Relaxed structures: Ga3Al4As7

One point defect at a time was put into Ga3Al4As7: Al vacancy (site 1 of 4); As vacancy (site 6 of 7). The perfect cell has 28 atoms. Its lattice was held, and the atoms relaxed.

Ga3Al4As7 (Cm), relaxed in r2SCAN:
{"group": "Cm", "cell": {"a": 28.652, "b": 4.015, "c": 5.669, "beta": 101.41}, "sites": [["Al", "2a", 0.0001, 0, 0.0003], ["Al", "2a", 0.1429, 0, 0.1433], ["Al", "2a", 0.357, 0.5, 0.8576], ["Al", "2a", 0.4286, 0, 0.4294], ["As", "2a", 0.0715, 0, 0.8218], ["As", "2a", 0.1429, 0.5, 0.3922], ["As", "2a", 0.2143, 0, 0.9639], ["As", "2a", 0.2857, 0.5, 0.5352], ["As", "2a", 0.3572, 0, 0.107], ["As", "2a", 0.4285, 0.5, 0.679], ["As", "2a", 0.5, 0, 0.2496], ["Ga", "2a", 0.0715, 0.5, 0.5715], ["Ga", "2a", 0.2144, 0.5, 0.714], ["Ga", "2a", 0.2856, 0, 0.2851]]}

Ga3Al4As7 (Cm), relaxed in PBEsol:
{"group": "Cm", "cell": {"a": 28.626, "b": 4.013, "c": 5.662, "beta": 101.41}, "sites": [["Al", "2a", 0.0001, 0, 0.0004], ["Al", "2a", 0.1429, 0, 0.1433], ["Al", "2a", 0.3569, 0.5, 0.8575], ["Al", "2a", 0.4286, 0, 0.4292], ["As", "2a", 0.0001, 0.5, 0.2499], ["As", "2a", 0.0715, 0, 0.8213], ["As", "2a", 0.1429, 0.5, 0.3927], ["As", "2a", 0.2143, 0, 0.9637], ["As", "2a", 0.2856, 0.5, 0.5347], ["As", "2a", 0.357, 0, 0.1071], ["As", "2a", 0.4285, 0.5, 0.679], ["Ga", "2a", 0.0715, 0.5, 0.5717], ["Ga", "2a", 0.2144, 0.5, 0.7141], ["Ga", "2a", 0.2855, 0, 0.2853]]}

A neutral Al vacancy (site 1 of 4) in Ga3Al4As7 (Cm), 28-atom cell, spin-polarized, relaxed in r2SCAN:
27
Lattice="-1.1226 -4.0154 5.5569 1.1226 -4.0154 -5.5569 14.3262 -2.0077 0.0025" pbc="T T T"
Al 4.947 -4.014 -4.774
As 4.75 -6.04 -3.371
As 8.706 -6.027 -2.578
Ga 2.477 -6.061 -2.398
As 12.643 -6.024 -1.827
Ga 6.452 -6.029 -1.593
As 2.267 -4.017 -1.039
Al 10.408 -6.025 -0.794
Al 10.492 -2.006 -0.762
As 6.127 -8.027 -0.185
As 6.185 -4.019 -0.197
Al 0.021 -4.015 -0.071
As 10.119 -8.017 0.614
As 10.138 -4.03 0.612
Al 3.923 -4.017 0.781
As -0.266 -5.998 1.337
As -0.263 -2.029 1.332
Ga 7.849 -8.025 1.59
Ga 7.879 -4.021 1.587
As 3.641 -6.007 2.193
Al 11.838 -7.993 2.403
Al 11.847 -4.053 2.403
As 7.625 -6.019 3.008
Ga 1.36 -5.985 3.163
As 11.679 -6.022 3.897
Ga 5.351 -6.017 3.976
As 0.909 -4.015 4.614

A neutral Al vacancy (site 1 of 4) in Ga3Al4As7 (Cm), 28-atom cell, spin-polarized, relaxed in PBEsol (doubtful):
27
Lattice="-1.1213 -4.013 5.5501 1.1213 -4.013 -5.5501 14.313 -2.0065 0.0033" pbc="T T T"
As 4.71 -6.03 -3.361
As 8.692 -6.024 -2.574
Ga 2.428 -6.062 -2.388
As 12.648 -6.018 -1.805
Ga 6.431 -6.025 -1.601
As 2.242 -4.013 -1.023
Al 10.41 -6.02 -0.79
As 6.083 -8.028 -0.191
As 6.183 -4.016 -0.191
Al 0.004 -4.011 0.008
As 10.125 -8.021 0.617
As 10.158 -4.018 0.619
Al 3.741 -8.026 0.744
Al 3.908 -4.014 0.784
As -0.243 -6.139 1.268
As -0.242 -1.883 1.268
Ga 7.836 -8.026 1.569
Ga 7.891 -4.017 1.579
As 3.614 -6.011 2.198
Al 11.867 -7.986 2.407
Al 11.88 -4.049 2.409
As 7.653 -6.02 3.008
Ga 1.317 -5.974 3.166
Ga 5.359 -6.018 3.957
As 11.837 -6.018 3.952
As 0.721 -4.011 4.614
Al 9.452 -6.018 4.771

A neutral As vacancy (site 6 of 7) in Ga3Al4As7 (Cm), 28-atom cell, spin-polarized, relaxed in r2SCAN:
27
Lattice="-1.1226 -4.0154 5.5569 1.1226 -4.0154 -5.5569 14.3262 -2.0077 0.0025" pbc="T T T"
Ga 8.983 -4.011 -3.926
As 4.723 -6.019 -3.377
As 8.69 -6.043 -2.583
Ga 2.406 -5.999 -2.441
As 12.618 -5.997 -1.848
Ga 6.423 -6.019 -1.555
Ga 6.51 -2.053 -1.522
As 2.273 -4.006 -0.973
Al 10.398 -6.161 -0.882
Al 10.513 -2.161 -0.628
As 6.184 -8.043 -0.173
As 6.368 -4.049 -0.063
Al 14.314 -6.004 -0.014
As 10.113 -8.055 0.626
Al 3.921 -8.022 0.799
Al 4.024 -4.025 0.828
As 13.824 -3.968 1.307
As 14.045 -8.01 1.384
Ga 8.305 -4.109 1.701
Al 11.343 -3.89 2.04
As 3.694 -6.03 2.222
Al 11.798 -7.945 2.403
As 7.681 -6.106 3.131
Ga 1.418 -6.01 3.179
As 11.475 -5.874 3.664
As 1.103 -3.989 4.551
Al 13.156 -5.972 5.486

A neutral As vacancy (site 6 of 7) in Ga3Al4As7 (Cm), 28-atom cell, spin-polarized, relaxed in PBEsol:
27
Lattice="-1.1213 -4.013 5.5501 1.1213 -4.013 -5.5501 14.313 -2.0065 0.0033" pbc="T T T"
Ga 8.981 -4.005 -3.923
As 4.71 -6.015 -3.373
As 8.68 -6.041 -2.589
Ga 2.387 -5.993 -2.444
As 12.61 -5.995 -1.849
Ga 6.413 -6.018 -1.557
Ga 6.514 -2.05 -1.524
As 2.277 -4.002 -0.972
Al 10.386 -6.148 -0.869
Al 10.508 -2.211 -0.591
As 6.183 -8.039 -0.175
As 6.39 -4.047 -0.061
Al 14.301 -5.999 -0.009
As 10.106 -8.066 0.622
Al 3.918 -8.015 0.796
Al 4.036 -4.021 0.824
As 13.783 -3.963 1.308
As -0.279 -6 1.383
Ga 8.318 -4.108 1.701
Al 11.292 -3.875 2.012
As 3.697 -6.024 2.223
Al 11.786 -7.929 2.408
As 7.694 -6.103 3.134
Ga 1.42 -6.004 3.176
As 11.45 -5.849 3.656
As 1.098 -3.984 4.543
Al 13.133 -5.968 5.476
